Cu3SbS4 (Pmm2)

This crystal was derived from Cu3SbS4 (I-42m) by rearranging the Cu and Sb atoms into a pattern of space group Aem2.

How was it computed?
The geometry is from r2SCAN (VASP, 500 eV cutoff) under symmetry constraints. Single-point runs followed with the hybrid HSE06 (VASP).

Computing times, on virtual CPUs of a shared Intel Xeon server
Method | k-points | One run
r2SCAN (VASP) | 6×6×5 | not given
r2SCAN (GPAW) | 6×6×5 | 11 min on 8 CPUs
HSE06 (VASP) | 6×6×6 | not given
PBEsol+DMFT (w2dynamics) | 10×6×4 | not given
One run is the wall time to compute the 16-atom cell from scratch, at fixed geometry with those k-points, plus any analysis of its bands, orbitals and charges, which differs between methods. HSE06 (VASP) takes its exact exchange from every second k-point along each axis. DMFT's k-points and times are for primitive cells, which can have fewer atoms, and one run covers its bands and all the iterations of its loop.

A machine-learned potential finds that this structure, once disturbed, distorts and gains at least 7 meV per atom. The formation energy's elemental references include the S8 molecule. HSE06 tends to make a metal's bands too wide and its moments too large, so a GGA is often nearer to measurement. The density of states is a broadened average over interpolated bands, and can be 20% or more from the value at the Fermi level itself.

Where are the atoms?
The crystal is orthorhombic (Pmm2). Its 16-atom cell in fractional coordinates:
a, b, c = 6.591, 6.591, 7.696 Å; α, β, γ = 90°, 90°, 70.26°
S 0.6346 0.1346 0.9709
S 0.1346 0.6346 0.5291
S 0.6271 0.6271 0.75
S 0.0973 0.0973 0.25
S 0.1346 0.6346 0.9709
S 0.6346 0.1346 0.5291
S 0.1271 0.1271 0.75
S 0.5973 0.5973 0.25
Cu 0.0008 0.0008 0.9806
Cu 0.5008 0.5008 0.5194
Cu 0.4916 0.9916 0.75
Cu 0.9916 0.4916 0.75
Cu 0.5008 0.5008 0.9806
Cu 0.0008 0.0008 0.5194
Sb 0.0131 0.5131 0.25
Sb 0.5131 0.0131 0.25

What does the calculation predict?
Property | Method and value
Formation energy (eV/atom) | r2SCAN gives −0.240
Volume per atom (Å³) | r2SCAN gives 19.67
Density of states within 0.4 eV of E_F (states/eV per atom) | r2SCAN gives 0.51, HSE06 gives 0.35

It has no band gap in r2SCAN, and the states at the Fermi level are mainly S p and Cu d. It has none in HSE06 either. Dynamical mean-field theory (PBEsol+DMFT in w2dynamics; U = 9.4 eV and J = 0.98 eV on Cu d; a static U of 3 eV on S p and 2 eV on Sb p) describes the paramagnet at 600 K. Such results depend on U and J, and some true Mott insulators stay metals. The paramagnet is a Fermi liquid. It has a mass enhancement of 1.0 and no large unscreened d moment.

What has been measured?
A sample of this composition has been made, with a cell that fits I-42m (Goto et al., 2015).

What is known of its stability?
At 0 K, the machine-learned potential PET-MAD-S 1.6 finds almost no stiffness against one strain. In r2SCAN another ordering, of space group Fmm2, lies 85 meV/atom lower.